Cs5Ni2FeO6 (I-42d)

The starting structure is that of Rb5Fe3O6 (I-42d), with the Fe on one of its sites replaced by Ni, and Rb replaced by Cs.

Method
VASP relaxed the atoms and the lattice in PBE+U, with PBE PAW potentials (O, Fe_pv, Ni_pv, Cs_sv), a 520 eV cutoff, Gaussian smearing of 0.05 eV, U = 5.3 eV on Fe d, U = 6.2 eV on Ni d and 4×4×4 k-points along the computed cell's own vectors. r2SCAN was run once at that geometry, with no U, from the same starting spins. The spins are collinear and spin–orbit coupling is left out, so no moment has an orbital part. An atom's moment is the part within a sphere round it, so the atoms' moments needn't add up to the cell's. In a test, such moments on V to Ni lay typically 0.2 to 0.4 μB from measured ordered moments. In a test, a search of spin orders like the one below ended with antiparallel spins for three in four known antiferromagnets, and with parallel ones for seven in eight ferromagnets.

Computing times, on virtual CPUs of a shared server
Method | k-points | Work | Runs | Total CPU time
PBE+U (VASP) | 4×4×4 | 1 cell of 28 atoms, relaxed | 19 | 42 h
r2SCAN (VASP) | 4×4×4 | 1 cell of 28 atoms, fixed geometry | 1 | 3.7 h
A total includes any relaxation, mostly from another method's geometry, and further runs for band edges, spin states, other properties or references, whose cells and meshes can differ.

The PBE+U formation energy is against the pure elements, each relaxed by the same method but with no U on Fe or Ni. It includes the fitted corrections of Wang et al. (2021) that the Materials Project uses: −0.687 eV for each O, −2.256 eV for each Fe and −2.541 eV for each Ni. In a test on known compounds, such values lay typically 0.05 eV per atom from measured enthalpies, and over 0.18 in one case of ten. It doesn't show whether the crystal is stable against other compounds.

Results
Net spin moment of the 28-atom cell: PBE+U gives 2.00 μB, r2SCAN gives 2.01 μB
Formation energy: PBE+U gives −1.349 eV/atom
Volume: PBE+U gives 22.59 Å³ per atom

In PBE+U the state given has antiparallel spins that don't cancel, and a gap at the computed k-points. Its spins started with sizes of 5 μB on Fe and 1 μB on Ni. The crystal was first relaxed from a start with parallel spins, and two other patterns of signs were then tried at that geometry. The lower lay 117 meV per atom of Fe or Ni below the first state, so it was relaxed in its turn and is the one given. The first had parallel spins, with a net moment of 18.00 μB for this cell. An order that wasn't tried may lie lower. The relaxation kept the symmetry of the atoms and their starting spins. Any distortions of under 0.02 Å were then averaged out.

Structure
The crystal is tetragonal (I-42d). Its 28-atom cell in fractional coordinates:
a, b, c = 10.216, 10.216, 10.216 Å; α, β, γ = 128.67°, 128.67°, 75.54°
O 0.0847 0.5358 0.2589
O 0.6653 0.4242 0.9511
O 0.2769 0.8258 0.7411
O 0.4731 0.7142 0.0489
O 0.1742 0.9153 0.4511
O 0.5758 0.5269 0.2411
O 0.4642 0.7231 0.5489
O 0.2858 0.3347 0.7589
O 0.875 0.1712 0.7962
O 0.375 0.0788 0.2038
O 0.9212 0.125 0.2962
O 0.8288 0.625 0.7038
Fe 0.5 0.5 0
Fe 0.25 0.75 0.5
Ni 0.875 0.3782 0.0032
Ni 0.375 0.8718 0.9968
Ni 0.1282 0.125 0.5032
Ni 0.6218 0.625 0.4968
Cs 0 0 0
Cs 0.75 0.25 0.5
Cs 0.2405 0.2405 0
Cs 0.5095 0.0095 0.5
Cs 0.7595 0.7595 0
Cs 0.9905 0.4905 0.5
Cs 0.875 0.8349 0.4599
Cs 0.375 0.4151 0.5401
Cs 0.5849 0.125 0.9599
Cs 0.1651 0.625 0.0401

Spin moments in μB, in the same order of atoms:
PBE+U: 0.05 0.05 0.05 0.05 0.05 0.05 0.05 0.05 −0.12 −0.12 −0.12 −0.12 4.10 4.10 −1.59 −1.59 −1.59 −1.59 0.00 0.00 0.00 0.00 0.00 0.00 0.00 0.00 0.00 0.00
r2SCAN: 0.04 0.04 0.04 0.04 0.04 0.04 0.04 0.04 −0.22 −0.22 −0.22 −0.22 3.77 3.77 −1.35 −1.35 −1.35 −1.35 0.01 0.01 0.00 0.00 0.00 0.00 0.00 0.00 0.00 0.00